Relaxed structures: LiAg2Ga

In LiAg2Ga, a fraction x of the Ga atoms was replaced by Zn. Every composition used one cell of 16 atoms with 4 of these sites, and the atoms and the lattice relaxed.

Li2Ag4ZnGa (P4/mmm), relaxed in PBEsol (GPAW):
{"group": "P4/mmm", "cell": {"a": 4.407, "c": 6.207}, "sites": [["Ag", "4i", 0, 0.5, 0.2479], ["Ga", "1b", 0, 0, 0.5], ["Li", "1a", 0, 0, 0], ["Li", "1d", 0.5, 0.5, 0.5], ["Zn", "1c", 0.5, 0.5, 0]]}

LiAg2Zn (Fm-3m), relaxed in PBEsol (GPAW):
{"group": "Fm-3m", "cell": {"a": 6.207}, "sites": [["Ag", "8c", 0.25, 0.25, 0.25], ["Li", "4a", 0, 0, 0], ["Zn", "4b", 0, 0, 0.5]]}
